Computed properties of Pt3O8 (R-3)

Pt3O8 was modelled from Ni3O8 (R-3) by replacing Ni by Pt.

VASP relaxed the cell in r2SCAN, with PBE PAW potentials (O, Pt), a 520 eV cutoff, Gaussian smearing of 0.1 eV. That geometry also served for HLE17 (VASP). A copy was also relaxed with PBEsol (VASP) and the machine-learned potential MACE-MPA-0.

Computing times, on virtual CPUs of a shared Intel Xeon server
Method | k-points | One run
r2SCAN (VASP) | 8×8×8 | not given
r2SCAN (GPAW) | 8×8×8 | 4.2 min on 8 CPUs
PBEsol (VASP) | 8×8×8 | not given
HLE17 (VASP) | 8×8×8 | not given
HSE06 (VASP) | 4×4×4 | not given
MACE-MPA-0 | n/a | under 1 s on 1 CPU
One run is the wall time to compute the 11-atom cell from scratch, at fixed geometry with those k-points, plus any analysis of its bands, orbitals and charges, which differs between methods.

HLE17 is the meta-GGA TPSS with its exchange raised by a quarter and its correlation halved, for band gaps. The density of states is a broadened average over interpolated bands, and can be 20% or more from the value at the Fermi level itself.

Property | Method and value
Formation energy (eV/atom) | r2SCAN gives −0.254, PBEsol gives −0.306
Volume per atom (Å³) | r2SCAN gives 10.67, PBEsol gives 10.55, MACE-MPA-0 gives 11.13
Bulk modulus (GPa) | MACE-MPA-0 gives 94
Density of states within 0.4 eV of E_F (states/eV per atom) | r2SCAN gives 0.60, PBEsol gives 0.64, HLE17 gives 0.67

It has no band gap in r2SCAN, and the states at the Fermi level are mainly O p and Pt d.

At 0 K, MACE-MPA-0 finds no imaginary vibration at the zone centre.

The crystal is trigonal (R-3). Its primitive cell in POSCAR format:
Pt3O8
1.0
3.5222 2.0335 2.7312
-3.5222 2.0335 2.7312
0 -4.0671 2.7312
O Pt
8 3
Direct
0.1549 0.1549 0.1549
0.8451 0.8451 0.8451
0.1131 0.3644 0.6483
0.8869 0.6356 0.3517
0.6483 0.1131 0.3644
0.3517 0.8869 0.6356
0.3644 0.6483 0.1131
0.6356 0.3517 0.8869
0 0 0.5
0.5 0 0
0 0.5 0